Relaxed structures: Ge2InSbSe5

One point defect at a time was put into Ge2InSbSe5: Se vacancy (site 1 of 5); Ge interstitial. The perfect cell has 36 atoms. Its lattice was held, and the atoms relaxed.

A neutral Se vacancy (site 1 of 5) in Ge2InSbSe5 (P3m1), 36-atom cell, relaxed in rev-vdW-DF2 (VASP):
{"group": "P3m1", "cell": {"a": 7.972, "c": 16.373}, "sites": [["Ge", "1b", "1/3", "2/3", 0.343], ["Ge", "1b", "1/3", "2/3", 0.6651], ["Ge", "3d", 0.3318, 0.1659, 0.3398], ["Ge", "3d", 0.3542, 0.1771, 0.6677], ["In", "1a", 0, 0, 0.8839], ["In", "3d", 0.0024, 0.5012, 0.8848], ["Sb", "1c", "2/3", "1/3", 0.1141], ["Sb", "3d", 0.165, 0.3299, 0.1103], ["Se", "1a", 0, 0, 0.2128], ["Se", "1b", "1/3", "2/3", 0.9971], ["Se", "1c", "2/3", "1/3", 0.4186], ["Se", "1c", "2/3", "1/3", 0.7735], ["Se", "3d", 0.1651, 0.3303, 0.7942], ["Se", "3d", 0.1655, 0.331, 0.4201], ["Se", "3d", 0.3303, 0.1651, 0.9925], ["Se", "3d", 0.5021, 0.0042, 0.5851], ["Se", "3d", 0.5021, 0.0042, 0.2096]]}

A neutral Ge interstitial in Ge2InSbSe5 (P3m1), 36-atom cell, spin-polarized, relaxed in rev-vdW-DF2 (VASP):
{"group": "P3m1", "cell": {"a": 7.972, "c": 16.373}, "sites": [["Ge", "1c", "2/3", "1/3", 0.3146], ["Ge", "1c", "2/3", "1/3", 0.5059], ["Ge", "1c", "2/3", "1/3", 0.6922], ["Ge", "3d", 0.1604, 0.3208, 0.3328], ["Ge", "3d", 0.1739, 0.3479, 0.67], ["In", "1b", "1/3", "2/3", 0.8887], ["In", "3d", 0.3331, 0.1666, 0.8848], ["Sb", "1a", 0, 0, 0.0992], ["Sb", "3d", 0.5012, 0.0024, 0.1119], ["Se", "1a", 0, 0, 0.4183], ["Se", "1a", 0, 0, 0.797], ["Se", "1b", "1/3", "2/3", 0.2088], ["Se", "1b", "1/3", "2/3", 0.5844], ["Se", "1c", "2/3", "1/3", 0.9929], ["Se", "3d", 0.0019, 0.501, 0.7942], ["Se", "3d", 0.1659, 0.3318, 0.9959], ["Se", "3d", 0.3291, 0.1645, 0.2088], ["Se", "3d", 0.3409, 0.1705, 0.5955], ["Se", "3d", 0.5019, 0.0039, 0.4056]]}
